YVN2Br2 (R3m)

The starting structure is that of HfNBr (R-3m), with Hf replaced by equal parts of Y and V in one ordered arrangement.

Method
We optimised the atoms and lattice with plane-wave PBE+D3(BJ) in VASP, keeping the symmetry. We then ran r2SCAN+rVV10 (VASP) on the result. For comparison we relaxed it with the machine-learned potential PET-OMAD-S+D3(BJ).

Computing times, on virtual CPUs of a shared server
Method | k-points | One run
PBE+D3(BJ) (VASP) | 8×8×8 | 4.3 min on 1 CPU
r2SCAN+rVV10 (VASP) | 8×8×8 | 8.8 min on 2 CPUs
PET-OMAD-S+D3(BJ) | n/a | under 1 s on 1 CPU
One run is the wall time to compute the 6-atom cell from scratch, at fixed geometry with those k-points, plus any analysis of its bands, orbitals and charges, which differs between methods.

A machine-learned potential finds that this structure, once disturbed, distorts and gains at least 131 meV per atom. The formation energy's elemental references include the Br2 molecule. In PBE+D3(BJ), the conduction edge lies off the points of symmetry and was only roughly located, which at times puts the electron mass 10% or more off. In PBE+D3(BJ), the valence edge lies off the points of symmetry and was only roughly located, which at times puts the hole mass 10% or more off.

Structure
The crystal is trigonal (R3m). Its primitive cell in POSCAR format:
YVN2Br2
1.0
-3.619 0 0
1.8095 -3.1341 0
1.8095 1.0447 9.4907
N V Br Y
2 1 2 1
Direct
0.7385 0.8693 0.6078
0.2926 0.1463 0.4389
0.4166 0.2083 0.6249
0.2106 0.6053 0.8158
0.7673 0.3836 0.1509
0.5744 0.7872 0.3616

Properties
Band gap (eV): PBE+D3(BJ) gives 0.91, r2SCAN+rVV10 gives 1.01
Formation energy (eV/atom): PBE+D3(BJ) gives −1.238, PET-OMAD-S+D3(BJ) gives −1.345
Volume per atom (Å³): PBE+D3(BJ) gives 17.94, PET-OMAD-S+D3(BJ) gives 16.88
Harmonic-mean electron mass (m_e): PBE+D3(BJ) gives 5.715
Harmonic-mean hole mass (m_e): PBE+D3(BJ) gives 1.83

In PBE+D3(BJ) the gap is indirect; the valence edge is mainly N p and Br p; the conduction edge is mainly V d and N p.

Stability
At 0 K, PET-OMAD-S+D3(BJ) finds almost no stiffness against one strain.